KVO2 (P4/mmm)

The starting structure is that of LiVO2 (P4/mmm), with Li replaced by K.

PBEsol: plane-wave DFT (GPAW), gave the structure
MACE-MPA-0: machine-learned potential, relaxed for itself
SCAN: meta-GGA DFT (VASP), at the PBEsol geometry
PBE: plane-wave DFT (ABINIT), at the PBEsol geometry

Computing times, on virtual CPUs of a shared server
Method | k-points | One run
PBEsol (GPAW) | 12×12×9 | 90 s on 8 CPUs
PBE (ABINIT) | 12×12×9 | not given
SCAN (VASP) | 12×12×9 | not given
MACE-MPA-0 | n/a | under 1 s on 1 CPU
One run is the wall time to compute the 4-atom cell from scratch, at fixed geometry with those k-points, plus any analysis of its bands, orbitals and charges, which differs between methods.

A machine-learned potential finds that this structure, once disturbed, distorts and gains at least 736 meV per atom. The density of states is a broadened average over interpolated bands, and can be 20% or more from the value at the Fermi level itself. PBEsol often misses the gap of magnetic compounds like this one. The Fermi velocity is from interpolated bands, which at times puts it 10 to 20% too low. Bulk KVO2 was computed with parallel spins. At its relaxed geometry under PBEsol, the lower of two antiparallel starts ends about 30 meV per magnetic atom higher, and no other order was tried.

The crystal is tetragonal, P4/mmm (No. 123), with a = 3.334 Å, c = 4.466 Å. Its sites are O 1b (0, 0, 1/2), 1c (1/2, 1/2, 0); K 1a (0, 0, 0); V 1d (1/2, 1/2, 1/2).

Property | Method and value
Formation energy (eV/atom) | PBEsol gives −0.972
Spin moment per atom (μB) | PBEsol gives 0.50, SCAN gives 0.50, PBE gives 0.50
Volume per atom (Å³) | PBEsol gives 12.41, MACE-MPA-0 gives 13.08
Bulk modulus (GPa) | MACE-MPA-0 gives 112
Density of states at E_F (states/eV per atom) | PBEsol gives 0.68, SCAN gives 0.58, PBE gives 0.58
Mean Fermi velocity (10⁵ m/s) | PBEsol gives 1.9, SCAN gives 2.0, PBE gives 2.0

It has no band gap in PBEsol, and the states at the Fermi level are mainly V d.

At 0 K, MACE-MPA-0 finds it unstable, with imaginary vibration at the zone centre (down to 455i cm⁻¹).